Relaxed structures: Si4GeSn3

In Si4GeSn3, every Si atom was replaced by Ti, V or Pb. Each began in the structure of Si4GeSn3, and the atoms and the lattice relaxed within its symmetry.

Si4GeSn3 (P2), relaxed in rVV10 (VASP):
{"group": "P2", "cell": {"a": 5.941, "b": 6.009, "c": 5.963, "beta": 90.35}, "sites": [["Ge", "1a", 0, 0.9772, 0], ["Si", "1b", 0, 0.5258, 0.5], ["Si", "1d", 0.5, 0.9753, 0.5], ["Si", "2e", 0.2415, 0.7569, 0.2658], ["Sn", "1c", 0.5, 0.525, 0], ["Sn", "2e", 0.2429, 0.2414, 0.7362]]}

Si4GeSn3 (P2), relaxed in revTPSS (VASP):
{"group": "P2", "cell": {"a": 5.866, "b": 5.927, "c": 5.881, "beta": 90.45}, "sites": [["Ge", "1a", 0, 0.9777, 0], ["Si", "1b", 0, 0.5259, 0.5], ["Si", "1d", 0.5, 0.9751, 0.5], ["Si", "2e", 0.2409, 0.7572, 0.2654], ["Sn", "1c", 0.5, 0.5248, 0], ["Sn", "2e", 0.2428, 0.241, 0.7371]]}

Si4GeSn3 (P2), relaxed in LDA (SIESTA):
{"group": "P2", "cell": {"a": 5.828, "b": 5.876, "c": 5.841, "beta": 90.35}, "sites": [["Ge", "1a", 0, 0.9776, 0], ["Si", "1b", 0, 0.5244, 0.5], ["Si", "1d", 0.5, 0.9761, 0.5], ["Si", "2e", 0.241, 0.7573, 0.2646], ["Sn", "1c", 0.5, 0.5249, 0], ["Sn", "2e", 0.2429, 0.2412, 0.7369]]}

Pb4GeSn3 (P2), relaxed in rVV10 (VASP):
{"group": "P2", "cell": {"a": 6.75, "b": 6.777, "c": 6.84, "beta": 90.44}, "sites": [["Ge", "1a", 0, 0.9893, 0], ["Pb", "1b", 0, 0.5074, 0.5], ["Pb", "1d", 0.5, 0.9982, 0.5], ["Pb", "2e", 0.2397, 0.2402, 0.7673], ["Sn", "1c", 0.5, 0.5087, 0], ["Sn", "2e", 0.2424, 0.758, 0.236]]}

Pb4GeSn3 (P2), relaxed in revTPSS (VASP):
{"group": "P2", "cell": {"a": 6.615, "b": 6.648, "c": 6.688, "beta": 90.27}, "sites": [["Ge", "1a", 0, 0.9958, 0], ["Pb", "1b", 0, 0.5071, 0.5], ["Pb", "1d", 0.5, 0.9907, 0.5], ["Pb", "2e", 0.2435, 0.2409, 0.7621], ["Sn", "1c", 0.5, 0.508, 0], ["Sn", "2e", 0.2392, 0.7583, 0.233]]}

Pb4GeSn3 (P2), relaxed in LDA (SIESTA):
{"group": "P2", "cell": {"a": 6.558, "b": 6.591, "c": 6.622, "beta": 90.17}, "sites": [["Ge", "1a", 0, 0.9944, 0], ["Pb", "1b", 0, 0.5072, 0.5], ["Pb", "1d", 0.5, 0.9919, 0.5], ["Pb", "2e", 0.2425, 0.2412, 0.7636], ["Sn", "1c", 0.5, 0.5076, 0], ["Sn", "2e", 0.2404, 0.7583, 0.234]]}
